Relaxed structures: RbZn4As3

In RbZn4As3, one As atom in 12 (8-fold site) was replaced by Sn or Sb. All runs used one cell of 32 atoms, in which the atoms and the lattice relaxed.

Sn substituting for As (8-fold site) in RbZn4As3 (P4/mmm), 1 in 12, relaxed in r2SCAN (VASP):
{"group": "Fmm2", "cell": {"a": 11.739, "b": 21.066, "c": 11.708}, "sites": [["As", "4a", 0, 0, 0.4962], ["As", "8c", 0, 0.1426, 0.7507], ["As", "8c", 0, 0.1488, 0.2574], ["As", "8d", 0.2433, 0, 0.2441], ["As", "16e", 0.2454, 0.1459, 0.5016], ["Rb", "8b", 0.25, 0.25, 0.2521], ["Rb", "8c", 0, 0.2474, 0.0024], ["Sn", "4a", 0, 0, 0.0002], ["Zn", "16e", 0.1222, 0.0847, 0.1257], ["Zn", "16e", 0.1246, 0.0771, 0.625], ["Zn", "16e", 0.125, 0.0787, 0.3742], ["Zn", "16e", 0.1313, 0.0791, 0.874]]}

Sn substituting for As (8-fold site) in RbZn4As3 (P4/mmm), 1 in 12, relaxed in PBEsol (VASP):
{"group": "Fmm2", "cell": {"a": 11.657, "b": 20.78, "c": 11.638}, "sites": [["As", "4a", 0, 0, 0.4933], ["As", "8c", 0, 0.1394, 0.754], ["As", "8c", 0, 0.1553, 0.2606], ["As", "8d", 0.2351, 0, 0.2391], ["As", "16e", 0.2456, 0.1476, 0.4999], ["Rb", "8b", 0.25, 0.25, 0.2519], ["Rb", "8c", 0, 0.2476, 0.0041], ["Sn", "4a", 0, 0, 0.0095], ["Zn", "16e", 0.1199, 0.0898, 0.127], ["Zn", "16e", 0.1235, 0.08, 0.3727], ["Zn", "16e", 0.1259, 0.0763, 0.6237], ["Zn", "16e", 0.1348, 0.0743, 0.8743]]}

Sn substituting for As (8-fold site) in RbZn4As3 (P4/mmm), 1 in 12, relaxed in LDA (CP2K):
{"group": "Fmm2", "cell": {"a": 11.536, "b": 20.416, "c": 11.512}, "sites": [["As", "4a", 0, 0, 0.4917], ["As", "8c", 0, 0.1401, 0.7555], ["As", "8c", 0, 0.1577, 0.2613], ["As", "8d", 0.2341, 0, 0.2376], ["As", "16e", 0.2456, 0.1492, 0.5004], ["Rb", "8b", 0.25, 0.25, 0.252], ["Rb", "8c", 0, 0.2471, 0.0042], ["Sn", "4a", 0, 0, 0.0093], ["Zn", "16e", 0.1188, 0.0908, 0.1271], ["Zn", "16e", 0.1238, 0.0808, 0.3721], ["Zn", "16e", 0.1254, 0.0766, 0.6234], ["Zn", "16e", 0.1363, 0.074, 0.8745]]}

Sb substituting for As (8-fold site) in RbZn4As3 (P4/mmm), 1 in 12, relaxed in r2SCAN (VASP):
{"group": "I4/mmm", "cell": {"a": 8.337, "c": 20.948}, "sites": [["As", "2b", 0, 0, 0.5], ["As", "4c", 0, 0.5, 0], ["As", "16m", 0.2472, 0.2472, 0.3542], ["Rb", "4d", 0, 0.5, 0.25], ["Rb", "4e", 0, 0, 0.2484], ["Sb", "2a", 0, 0, 0], ["Zn", "16n", 0, 0.2488, 0.4214], ["Zn", "16n", 0, 0.258, 0.0821]]}

Sb substituting for As (8-fold site) in RbZn4As3 (P4/mmm), 1 in 12, relaxed in PBEsol (VASP):
{"group": "I4/mmm", "cell": {"a": 8.304, "c": 20.587}, "sites": [["As", "2b", 0, 0, 0.5], ["As", "4c", 0, 0.5, 0], ["As", "16m", 0.2466, 0.2466, 0.3523], ["Rb", "4d", 0, 0.5, 0.25], ["Rb", "4e", 0, 0, 0.2479], ["Sb", "2a", 0, 0, 0], ["Zn", "16n", 0, 0.2487, 0.4217], ["Zn", "16n", 0, 0.2582, 0.0828]]}

Sb substituting for As (8-fold site) in RbZn4As3 (P4/mmm), 1 in 12, relaxed in LDA (CP2K):
{"group": "I4/mmm", "cell": {"a": 8.214, "c": 20.227}, "sites": [["As", "2b", 0, 0, 0.5], ["As", "4c", 0, 0.5, 0], ["As", "16m", 0.2465, 0.2465, 0.3505], ["Rb", "4d", 0, 0.5, 0.25], ["Rb", "4e", 0, 0, 0.2478], ["Sb", "2a", 0, 0, 0], ["Zn", "16n", 0, 0.2487, 0.4212], ["Zn", "16n", 0, 0.2585, 0.0835]]}
